Relaxed structures: In2SeS

One point defect at a time was put into In2SeS: In vacancy (site 1 of 4); H interstitial. The perfect cell has 32 atoms. Its lattice was held, and the atoms relaxed.

In2SeS (Imm2), relaxed in rVV10:
{"group": "Imm2", "cell": {"a": 4.03, "b": 33.277, "c": 6.962}, "sites": [["In", "4d", 0, 0.0426, 0.3432], ["In", "4d", 0, 0.2076, 0.6575], ["In", "4d", 0, 0.2929, 0.6622], ["In", "4d", 0, 0.4573, 0.3371], ["S", "4d", 0, 0.0771, 0.6736], ["S", "4d", 0, 0.173, 0.3272], ["Se", "4d", 0, 0.3325, 0.3252], ["Se", "4d", 0, 0.4176, 0.6741]]}

In2SeS (Imm2), relaxed in r2SCAN+rVV10:
{"group": "Imm2", "cell": {"a": 3.945, "b": 33.359, "c": 6.819}, "sites": [["In", "4d", 0, 0.0418, 0.6633], ["In", "4d", 0, 0.2079, 0.3373], ["In", "4d", 0, 0.2914, 0.3419], ["In", "4d", 0, 0.4583, 0.6575], ["S", "4d", 0, 0.3258, 0.6721], ["S", "4d", 0, 0.4241, 0.327], ["Se", "4d", 0, 0.0808, 0.3266], ["Se", "4d", 0, 0.1691, 0.6743]]}

A neutral In vacancy (site 1 of 4) in In2SeS (Imm2), 32-atom cell, relaxed in r2SCAN+D3(BJ):
31
Lattice="3.9483 0 -6.8251 3.9483 0 6.8251 -1.9741 -16.6973 -3.4125" pbc="T T T"
In 1.984 -15.276 -7.894
S 1.978 -10.882 -7.665
In 2.076 -6.965 -5.954
S 1.967 -14.16 -5.63
In 2 -9.716 -5.539
S 3.952 -5.82 -4.701
In -0.004 -15.295 -4.512
In 3.942 -15.287 -4.515
In 3.949 -1.38 -4.504
Se 3.954 -11.051 -4.385
Se 0.007 -9.783 -3.654
In 0.004 -7.242 -2.885
In 3.951 -7.227 -2.56
Se -0.007 -13.958 -2.236
Se 3.944 -13.998 -2.217
S 3.945 -2.53 -2.25
In 3.955 -9.997 -1.967
Se 1.866 -5.943 -1.553
Se 6.037 -5.942 -1.554
In 1.954 -15.275 -1.073
In 1.969 -1.396 -1.135
In 5.917 -1.387 -1.135
S 1.995 -10.897 -0.832
In 1.879 -6.968 0.871
S 1.97 -14.165 1.194
Se 1.966 -2.696 1.16
Se 5.921 -2.682 1.163
In 1.962 -9.718 1.286
S 3.951 -5.843 1.846
In 3.938 -1.379 2.312
S 3.941 -2.519 4.569

A neutral In vacancy (site 1 of 4) in In2SeS (Imm2), 32-atom cell, relaxed in rVV10:
31
Lattice="4.0298 0 -6.9619 4.0298 0 6.9619 -2.0149 -16.6385 -3.481" pbc="T T T"
In 2.027 -15.192 -8.044
S 2.029 -10.886 -7.846
In 2.117 -6.917 -6.087
S 2.008 -14.059 -5.736
In 2.026 -9.72 -5.662
S 4.036 -5.762 -4.809
In -0.007 -15.206 -4.594
In 4.022 -15.213 -4.602
In 4.031 -1.407 -4.584
Se 4.037 -11.069 -4.491
Se 0.009 -9.797 -3.704
In 0.006 -7.179 -2.936
In 4.035 -7.176 -2.61
Se 4.023 -13.899 -2.255
Se -0.008 -13.834 -2.271
S 4.022 -2.578 -2.286
In 4.039 -9.998 -2.019
Se 1.911 -5.843 -1.591
Se 6.159 -5.843 -1.592
In 6.037 -1.422 -1.15
In 1.988 -15.196 -1.089
In 2.008 -1.422 -1.148
S 2.029 -10.901 -0.875
In 1.924 -6.92 0.874
S 2.007 -14.066 1.222
Se 2.003 -2.754 1.192
Se 6.043 -2.737 1.199
In 2.02 -9.721 1.301
S 4.034 -5.774 1.883
In 4.015 -1.411 2.37
S 4.024 -2.569 4.67

A neutral In vacancy (site 1 of 4) in In2SeS (Imm2), 32-atom cell, relaxed in r2SCAN+rVV10:
31
Lattice="3.9448 0 -6.8185 3.9448 0 6.8185 -1.9724 -16.6795 -3.4093" pbc="T T T"
In 1.983 -15.256 -7.886
S 1.971 -10.886 -7.659
In 2.076 -6.96 -5.946
S 1.966 -14.134 -5.624
In 1.997 -9.711 -5.537
S 3.949 -5.806 -4.695
In -0.004 -15.276 -4.507
In 3.939 -15.265 -4.51
In 3.946 -1.377 -4.5
Se 3.949 -11.051 -4.385
Se 0.005 -9.781 -3.649
In 0.005 -7.239 -2.878
In 3.95 -7.22 -2.558
Se 3.941 -13.973 -2.213
Se -0.005 -13.933 -2.234
S 3.943 -2.532 -2.248
In 3.949 -9.989 -1.971
Se 1.866 -5.932 -1.55
Se 6.033 -5.932 -1.551
In 1.953 -15.257 -1.073
In 1.968 -1.394 -1.134
In 5.913 -1.383 -1.134
S 1.984 -10.886 -0.839
In 1.878 -6.959 0.873
S 1.97 -14.14 1.192
Se 1.964 -2.699 1.159
Se 5.916 -2.684 1.162
In 1.957 -9.71 1.283
S 3.95 -5.835 1.85
In 3.934 -1.378 2.31
S 3.938 -2.524 4.565

A neutral H interstitial in In2SeS (Imm2), 32-atom cell, relaxed in r2SCAN+D3(BJ):
33
Lattice="3.9483 0 -6.8251 3.9483 0 6.8251 -1.9741 -16.6973 -3.4125" pbc="T T T"
In 1.976 -15.23 -7.87
In 1.975 -9.72 -5.746
In 1.974 -6.929 -5.705
S 1.975 -14.087 -5.62
In 3.949 -1.283 -4.806
Se 3.949 -11.037 -4.61
S 3.947 -5.811 -4.566
In -0.004 -15.227 -4.522
In 3.955 -15.227 -4.522
In 3.948 -9.79 -2.296
In -0.001 -9.745 -2.293
In 0 -6.955 -2.339
In 3.948 -7.011 -2.334
H 3.949 -3.546 -2.277
S 3.948 -2.191 -2.257
Se 0.009 -13.968 -2.214
Se 3.941 -13.969 -2.213
S 1.966 -10.871 -1.164
S 5.93 -10.875 -1.167
Se 1.989 -5.653 -1.199
Se 5.906 -5.655 -1.197
In 1.974 -15.285 -1.073
In 1.734 -1.295 -0.977
In 6.162 -1.295 -0.979
In 1.972 -9.714 1.08
In 1.973 -6.924 1.118
S 1.975 -14.129 1.167
Se 2.02 -2.756 1.198
Se 5.878 -2.755 1.197
Se 3.946 -11.021 2.227
S 3.948 -5.806 2.239
In 3.949 -1.379 2.337
S 3.948 -2.592 4.552

A neutral H interstitial in In2SeS (Imm2), 32-atom cell, relaxed in rVV10:
33
Lattice="4.0298 0 -6.9619 4.0298 0 6.9619 -2.0149 -16.6385 -3.481" pbc="T T T"
In 2.017 -15.129 -8.064
In 2.014 -9.715 -5.875
In 2.012 -6.871 -5.824
S 2.021 -14.029 -5.744
In 4.031 -1.331 -4.812
Se 4.028 -11.065 -4.718
S 4.029 -5.733 -4.663
In -0.013 -15.128 -4.61
In 4.048 -15.127 -4.602
In 4.029 -9.79 -2.356
In -0.003 -9.733 -2.354
In 4.028 -6.961 -2.389
In -0.001 -6.888 -2.4
Se 0.019 -13.83 -2.263
Se 4.014 -13.828 -2.259
H 4.038 -3.617 -2.254
S 4.03 -2.248 -2.268
S 2.003 -10.883 -1.202
S 6.053 -10.889 -1.204
Se 2.031 -5.565 -1.229
Se 6.025 -5.568 -1.229
In 2.015 -15.197 -1.095
In 1.814 -1.332 -1.007
In 6.245 -1.329 -1.013
In 2.012 -9.712 1.09
In 2.015 -6.869 1.137
S 2.013 -14.013 1.19
Se 2.041 -2.807 1.227
Se 6.02 -2.801 1.219
Se 4.028 -11.047 2.259
S 4.028 -5.714 2.273
In 4.03 -1.41 2.394
S 4.029 -2.624 4.676

A neutral H interstitial in In2SeS (Imm2), 32-atom cell, relaxed in r2SCAN+rVV10:
33
Lattice="3.9448 0 -6.8185 3.9448 0 6.8185 -1.9724 -16.6795 -3.4093" pbc="T T T"
In 1.974 -15.212 -7.857
In 1.973 -9.71 -5.738
In 1.972 -6.919 -5.698
S 1.973 -14.061 -5.61
In 3.946 -1.281 -4.808
Se 3.946 -11.032 -4.605
S 3.944 -5.796 -4.559
In -0.005 -15.209 -4.515
In 3.952 -15.208 -4.515
In 3.945 -9.784 -2.291
In 0 -9.738 -2.288
In 3.944 -7.005 -2.331
In -0.001 -6.948 -2.336
H 3.943 -3.558 -2.286
S 3.944 -2.2 -2.264
Se 0.008 -13.946 -2.21
Se 3.939 -13.945 -2.208
S 1.964 -10.869 -1.16
S 5.925 -10.873 -1.163
Se 1.988 -5.64 -1.198
Se 5.901 -5.643 -1.195
In 1.973 -15.265 -1.072
In 1.74 -1.296 -0.983
In 6.149 -1.296 -0.984
In 1.971 -9.703 1.082
In 1.971 -6.914 1.118
S 1.974 -14.105 1.167
Se 2.02 -2.758 1.192
Se 5.872 -2.758 1.192
Se 3.943 -11.016 2.226
S 3.945 -5.79 2.238
In 3.946 -1.376 2.333
S 3.945 -2.593 4.549
